Relaxed structures: NaAgS

In NaAgS, every S atom was replaced by O, Se or Te. Each began in the structure of NaAgS, and the atoms and the lattice relaxed within its symmetry.

NaAgS (Cmme), relaxed in PBEsol+D3(BJ) (SIESTA) (doubtful: it relaxed to a cell whose proportions differ from the given one's by over 8%):
{"group": "Cmme", "cell": {"a": 6.551, "b": 6.852, "c": 5.853}, "sites": [["Ag", "4f", 0.25, 0.25, 0.5], ["Na", "4a", 0.25, 0, 0], ["S", "4g", 0, 0.25, 0.7858]]}

NaAgO (Cmme), relaxed in r2SCAN (GPAW):
{"group": "Cmme", "cell": {"a": 5.652, "b": 6.136, "c": 5.325}, "sites": [["Ag", "4f", 0.25, 0.25, 0.5], ["Na", "4a", 0.25, 0, 0], ["O", "4g", 0, 0.25, 0.7947]]}

NaAgTe (Cmme), relaxed in PBEsol+D3(BJ) (SIESTA) (doubtful: it relaxed to a cell whose proportions differ from the given one's by over 8%):
{"group": "Cmme", "cell": {"a": 7.815, "b": 9.21, "c": 4.534}, "sites": [["Ag", "4f", 0.25, 0.25, 0.5], ["Na", "4a", 0.25, 0, 0], ["Te", "4g", 0, 0.25, 0.8923]]}
